Relaxed structures: Rh2AuIn

One point defect at a time was put into Rh2AuIn: Rh vacancy; Au vacancy. The perfect cell has 32 atoms. Its lattice was held, and the atoms relaxed.

Rh2AuIn (P4/mmm), relaxed in PBEsol (Quantum ESPRESSO):
{"group": "P4/mmm", "cell": {"a": 4.382, "c": 3.266}, "sites": [["Au", "1a", 0, 0, 0], ["In", "1c", 0.5, 0.5, 0], ["Rh", "2e", 0, 0.5, 0.5]]}

A neutral Rh vacancy in Rh2AuIn (P4/mmm), 32-atom cell, relaxed in r2SCAN (VASP):
{"group": "Immm", "cell": {"a": 8.823, "b": 8.823, "c": 13.206}, "sites": [["Au", "8m", 0.2408, 0, 0.121], ["Au", "8m", 0.2497, 0.5, 0.1254], ["In", "8l", 0, 0.2421, 0.1221], ["In", "8l", 0, 0.2524, 0.3747], ["Rh", "2b", 0, 0.5, 0.5], ["Rh", "2c", 0, 0, 0.5], ["Rh", "2d", 0, 0.5, 0], ["Rh", "4i", 0, 0, 0.2529], ["Rh", "4j", 0, 0.5, 0.2485], ["Rh", "8k", 0.25, 0.25, 0.25], ["Rh", "8n", 0.2491, 0.247, 0.5]]}

A neutral Rh vacancy in Rh2AuIn (P4/mmm), 32-atom cell, relaxed in PBEsol (Quantum ESPRESSO):
{"group": "Immm", "cell": {"a": 8.765, "b": 8.765, "c": 13.062}, "sites": [["Au", "8m", 0.2412, 0.5, 0.3791], ["Au", "8m", 0.2493, 0, 0.3745], ["In", "8l", 0, 0.2476, 0.1255], ["In", "8l", 0, 0.2588, 0.3782], ["Rh", "2a", 0, 0, 0], ["Rh", "2c", 0, 0, 0.5], ["Rh", "2d", 0, 0.5, 0], ["Rh", "4i", 0, 0, 0.2514], ["Rh", "4j", 0, 0.5, 0.2466], ["Rh", "8k", 0.25, 0.25, 0.25], ["Rh", "8n", 0.2484, 0.2535, 0]]}

A neutral Au vacancy in Rh2AuIn (P4/mmm), 32-atom cell, relaxed in r2SCAN (VASP):
{"group": "I4/mmm", "cell": {"a": 8.823, "c": 13.206}, "sites": [["Au", "2b", 0, 0, 0.5], ["Au", "4c", 0, 0.5, 0], ["Au", "4d", 0, 0.5, 0.25], ["Au", "4e", 0, 0, 0.248], ["In", "8f", 0.25, 0.25, 0.25], ["In", "8h", 0.2473, 0.2473, 0], ["Rh", "16n", 0, 0.246, 0.1226], ["Rh", "16n", 0, 0.2496, 0.3749]]}

A neutral Au vacancy in Rh2AuIn (P4/mmm), 32-atom cell, relaxed in PBEsol (Quantum ESPRESSO):
{"group": "I4/mmm", "cell": {"a": 8.765, "c": 13.062}, "sites": [["Au", "2b", 0, 0, 0.5], ["Au", "4c", 0, 0.5, 0], ["Au", "4d", 0, 0.5, 0.25], ["Au", "4e", 0, 0, 0.2483], ["In", "8f", 0.25, 0.25, 0.25], ["In", "8h", 0.2475, 0.2475, 0], ["Rh", "16n", 0, 0.2459, 0.1227], ["Rh", "16n", 0, 0.2497, 0.375]]}
